Relaxed structures: Lu2Si2O7

Hydrostatic pressure was applied to Lu2Si2O7. The atoms and the lattice relaxed at each pressure.

Lu2Si2O7 (C2/m), relaxed in r2SCAN+D3(BJ)-ATM:
{"group": "C2/m", "cell": {"a": 6.749, "b": 8.807, "c": 4.719, "beta": 102.04}, "sites": [["Lu", "4g", 0, 0.3072, 0], ["O", "2c", 0, 0, 0.5], ["O", "4i", 0.1152, 0.5, 0.2841], ["O", "8j", 0.2367, 0.1519, 0.2202], ["Si", "4i", 0.2203, 0, 0.4118]]}

Lu2Si2O7 (C2/m), at 1.5 GPa, relaxed in HSE06:
{"group": "C2/m", "cell": {"a": 6.749, "b": 8.834, "c": 4.716, "beta": 102.02}, "sites": [["Lu", "4g", 0, 0.3076, 0], ["O", "2c", 0, 0, 0.5], ["O", "4i", 0.1157, 0.5, 0.2849], ["O", "8j", 0.236, 0.1513, 0.2199], ["Si", "4i", 0.22, 0, 0.4112]]}

Lu2Si2O7 (C2/m), at 1.5 GPa, relaxed in PBEsol:
{"group": "C2/m", "cell": {"a": 6.723, "b": 8.778, "c": 4.718, "beta": 101.96}, "sites": [["Lu", "4g", 0, 0.3067, 0], ["O", "2c", 0, 0, 0.5], ["O", "4i", 0.1126, 0.5, 0.2827], ["O", "8j", 0.2376, 0.1532, 0.2196], ["Si", "4i", 0.2221, 0, 0.4118]]}

Lu2Si2O7 (C2/m), at 1.5 GPa, relaxed in r2SCAN:
{"group": "C2/m", "cell": {"a": 6.744, "b": 8.791, "c": 4.712, "beta": 101.99}, "sites": [["Lu", "4g", 0, 0.3068, 0], ["O", "2c", 0, 0, 0.5], ["O", "4i", 0.1151, 0.5, 0.2836], ["O", "8j", 0.2371, 0.1521, 0.2207], ["Si", "4i", 0.2206, 0, 0.4122]]}

Lu2Si2O7 (C2/m), at 1.5 GPa, relaxed in r2SCAN+D3(BJ)-ATM:
{"group": "C2/m", "cell": {"a": 6.736, "b": 8.767, "c": 4.703, "beta": 101.93}, "sites": [["Lu", "4g", 0, 0.3064, 0], ["O", "2c", 0, 0, 0.5], ["O", "4i", 0.115, 0.5, 0.283], ["O", "8j", 0.2375, 0.1524, 0.2213], ["Si", "4i", 0.221, 0, 0.4128]]}

Lu2Si2O7 (C2/m), at 3 GPa, relaxed in HSE06:
{"group": "C2/m", "cell": {"a": 6.735, "b": 8.796, "c": 4.7, "beta": 101.92}, "sites": [["Lu", "4g", 0, 0.3069, 0], ["O", "2c", 0, 0, 0.5], ["O", "4i", 0.1154, 0.5, 0.2839], ["O", "8j", 0.2368, 0.1518, 0.2208], ["Si", "4i", 0.2206, 0, 0.412]]}

Lu2Si2O7 (C2/m), at 3 GPa, relaxed in PBEsol:
{"group": "C2/m", "cell": {"a": 6.711, "b": 8.735, "c": 4.702, "beta": 101.83}, "sites": [["Lu", "4g", 0, 0.3059, 0], ["O", "2c", 0, 0, 0.5], ["O", "4i", 0.1123, 0.5, 0.2815], ["O", "8j", 0.2385, 0.1538, 0.2209], ["Si", "4i", 0.2228, 0, 0.4129]]}

Lu2Si2O7 (C2/m), at 3 GPa, relaxed in r2SCAN:
{"group": "C2/m", "cell": {"a": 6.732, "b": 8.75, "c": 4.697, "beta": 101.88}, "sites": [["Lu", "4g", 0, 0.3061, 0], ["O", "2c", 0, 0, 0.5], ["O", "4i", 0.1149, 0.5, 0.2826], ["O", "8j", 0.2379, 0.1526, 0.2217], ["Si", "4i", 0.2213, 0, 0.4132]]}

Lu2Si2O7 (C2/m), at 3 GPa, relaxed in r2SCAN+D3(BJ)-ATM:
{"group": "C2/m", "cell": {"a": 6.725, "b": 8.725, "c": 4.688, "beta": 101.81}, "sites": [["Lu", "4g", 0, 0.3056, 0], ["O", "2c", 0, 0, 0.5], ["O", "4i", 0.1147, 0.5, 0.2819], ["O", "8j", 0.2384, 0.153, 0.2224], ["Si", "4i", 0.2216, 0, 0.4138]]}

Lu2Si2O7 (C2/m), at 4.5 GPa, relaxed in HSE06:
{"group": "C2/m", "cell": {"a": 6.723, "b": 8.757, "c": 4.685, "beta": 101.82}, "sites": [["Lu", "4g", 0, 0.3062, 0], ["O", "2c", 0, 0, 0.5], ["O", "4i", 0.1151, 0.5, 0.2829], ["O", "8j", 0.2376, 0.1523, 0.2218], ["Si", "4i", 0.2212, 0, 0.4129]]}

Lu2Si2O7 (C2/m), at 4.5 GPa, relaxed in PBEsol:
{"group": "C2/m", "cell": {"a": 6.7, "b": 8.69, "c": 4.687, "beta": 101.69}, "sites": [["Lu", "4g", 0, 0.305, 0], ["O", "2c", 0, 0, 0.5], ["O", "4i", 0.1121, 0.5, 0.2802], ["O", "8j", 0.2395, 0.1544, 0.2222], ["Si", "4i", 0.2236, 0, 0.4141]]}

Lu2Si2O7 (C2/m), at 4.5 GPa, relaxed in r2SCAN:
{"group": "C2/m", "cell": {"a": 6.721, "b": 8.709, "c": 4.682, "beta": 101.76}, "sites": [["Lu", "4g", 0, 0.3053, 0], ["O", "2c", 0, 0, 0.5], ["O", "4i", 0.1146, 0.5, 0.2814], ["O", "8j", 0.2388, 0.1532, 0.2229], ["Si", "4i", 0.2219, 0, 0.4143]]}

Lu2Si2O7 (C2/m), at 4.5 GPa, relaxed in r2SCAN+D3(BJ)-ATM:
{"group": "C2/m", "cell": {"a": 6.714, "b": 8.682, "c": 4.674, "beta": 101.68}, "sites": [["Lu", "4g", 0, 0.3048, 0], ["O", "2c", 0, 0, 0.5], ["O", "4i", 0.1145, 0.5, 0.2807], ["O", "8j", 0.2394, 0.1536, 0.2236], ["Si", "4i", 0.2223, 0, 0.4149]]}
